Relaxed structures: BiI3

Sheets with different numbers of (0001) layers were taken from layered BiI3, stacked as in the bulk. Each sheet stands free in vacuum, and its atoms and in-plane lattice relaxed.

A sheet of BiI3 (R-3), 4 layers, relaxed in PBE+D3(BJ) (GPAW):
32
Lattice="7.5294 0 0 -3.7647 6.5207 0 0 0 37.2511" pbc="T T F"
I 5.004 0.006 6.471
I 1.268 2.184 6.471
I 5.022 4.33 6.471
Bi 3.765 2.174 8.297
Bi 0 4.347 8.294
I -1.246 2.172 10.107
I 2.507 4.356 10.107
I -1.261 6.514 10.107
I 1.24 2.174 13.379
I -2.502 4.36 13.379
I 1.262 6.507 13.379
Bi 0 0 15.191
Bi 3.765 2.174 15.183
I 2.525 0 16.995
I -1.262 2.187 16.995
I 2.502 4.334 16.995
I 5.005 0 20.256
I 1.262 2.187 20.256
I -2.502 4.334 20.256
Bi 0 0 22.06
Bi 0 4.347 22.068
I 2.502 0.014 23.872
I 6.266 2.16 23.872
I 2.525 4.347 23.872
I 5.025 0.007 27.144
I 1.258 2.165 27.144
I 5.011 4.349 27.144
Bi 3.765 2.174 28.957
Bi 0 4.347 28.954
I -1.258 2.19 30.78
I 2.497 4.336 30.78
I -1.239 6.515 30.78
